Relaxed structures: CdAl2SnSb4

Films of CdAl2SnSb4 with (010) faces were cut to different thicknesses. Each has the bulk's composition, and bare surfaces. Indices refer to the conventional cell of the ordered crystal (Cm). On the hexagonal axes of the simpler crystal in which Cd and Sn aren't told apart, (010) is of the type {11-20}. The in-plane lattice was held at the bulk's, and all atoms relaxed.

The (010) surface of CdAl2SnSb4 (Cm), 4.5 Å film, relaxed in PBEsol (VASP):
16
Lattice="7.7395 -0.0001 0 -2.5599 14.6215 0 0 0 15.2388" pbc="T T F"
Sb 1.068 6.316 6.037
Sb -1.44 9.899 6.013
Sb 3.644 2.421 6.273
Sb 3.687 13.665 6.488
Al -1.04 7.512 7.106
Cd 1.442 3.88 7.33
Sn 4.15 11.016 7.352
Al 4.043 0.121 7.576
Al 2.763 7.431 7.662
Sn 5.43 3.705 7.887
Cd 0.162 11.191 7.909
Al 0.24 0.201 8.133
Sb 4.967 6.354 8.751
Sb 2.364 9.732 8.966
Sb -0.16 2.589 9.226
Sb -0.212 13.627 9.202

The (010) surface of CdAl2SnSb4 (Cm), 6.7 Å film, relaxed in PBEsol (VASP):
24
Lattice="7.7395 -0.0001 0 -2.5599 14.6215 0 0 0 17.4777" pbc="T T F"
Sb -1.301 9.937 6.075
Sb 3.985 2.598 6.274
Sb 1.329 6.628 6.264
Sb 3.864 13.78 6.329
Cd 1.579 3.955 6.889
Al -1.017 7.522 7.127
Al 4.089 0.102 7.184
Sn 4.177 11.108 7.215
Sb 0.019 2.549 8.739
Sn 5.076 3.447 8.739
Sb 4.916 6.352 8.739
Al 2.223 7.075 8.739
Sb 2.169 9.799 8.739
Cd -0.563 10.618 8.739
Sb -0.283 13.506 8.739
Al 4.87 14.507 8.739
Al 4.089 0.102 10.293
Sn 4.177 11.108 10.263
Al -1.017 7.522 10.351
Cd 1.579 3.955 10.588
Sb 3.864 13.78 11.149
Sb 3.985 2.598 11.204
Sb 1.329 6.628 11.213
Sb -1.301 9.937 11.402

The (010) surface of CdAl2SnSb4 (Cm), 9.0 Å film, relaxed in PBEsol (VASP):
32
Lattice="7.7395 -0.0001 0 -2.5599 14.6215 0 0 0 19.7165" pbc="T T F"
Sb -1.326 9.897 5.948
Sb 3.993 2.686 6.137
Sb 1.334 6.623 6.314
Sb 3.87 13.759 6.326
Cd 1.6 3.918 7
Al -0.996 7.538 7.145
Sn 4.176 11.056 7.076
Al 4.128 0.245 7.188
Cd -0.277 10.849 8.438
Sn 5.12 3.54 8.559
Al 5.038 14.535 8.635
Al 2.391 7.156 8.687
Sb -0.005 2.569 8.834
Sb 5.012 6.395 8.849
Sb -0.152 13.648 8.777
Sb 2.381 9.869 8.871
Sb 3.661 2.558 10.845
Sb 1.127 6.337 10.94
Sb -1.285 9.88 10.883
Sb 3.732 13.706 10.868
Al 1.111 14.466 11.029
Al 6.317 7.224 11.081
Sn 3.84 10.851 11.157
Cd 1.003 3.539 11.279
Al 2.848 7.556 12.529
Al 0.284 0.227 12.572
Sn 5.456 3.745 12.641
Cd 0.32 11.229 12.717
Sb 5.15 6.448 13.391
Sb 0.054 13.934 13.402
Sb 2.713 9.997 13.58
Sb -0.046 2.586 13.768

The (010) surface of CdAl2SnSb4 (Cm), 11.2 Å film, relaxed in PBEsol (VASP):
40
Lattice="7.7395 -0.0001 0 -2.5599 14.6215 0 0 0 21.9553" pbc="T T F"
Sb -1.279 9.923 6.029
Sb 4.08 2.706 6.172
Sb 1.363 6.697 6.304
Sb 3.918 13.815 6.399
Cd 1.671 3.975 6.849
Al -0.996 7.516 7.133
Sn 4.189 11.1 7.051
Al 4.142 0.267 7.199
Sb 0.072 2.603 8.634
Cd -0.296 10.866 8.552
Sn 5.171 3.474 8.651
Al 2.403 7.151 8.703
Al 5.077 14.584 8.718
Sb 5.005 6.337 8.791
Sb 2.359 9.852 8.754
Sb -0.132 13.66 8.787
Sb 3.75 2.614 10.978
Cd 1.115 3.631 10.978
Sb 1.176 6.439 10.978
Al 6.328 7.192 10.978
Sb -1.33 9.868 10.978
Sn 3.794 10.916 10.978
Sb 3.797 13.775 10.978
Al 1.181 14.53 10.978
Sb 5.005 6.337 13.164
Sb 2.359 9.852 13.202
Sb -0.132 13.66 13.168
Al 5.077 14.584 13.237
Sb 0.072 2.603 13.321
Sn 5.171 3.474 13.304
Al 2.403 7.151 13.252
Cd -0.296 10.866 13.404
Al 4.142 0.267 14.756
Al -0.996 7.516 14.822
Sn 4.189 11.1 14.905
Cd 1.671 3.975 15.106
Sb 3.918 13.815 15.556
Sb 1.363 6.697 15.651
Sb 4.08 2.706 15.784
Sb -1.279 9.923 15.927
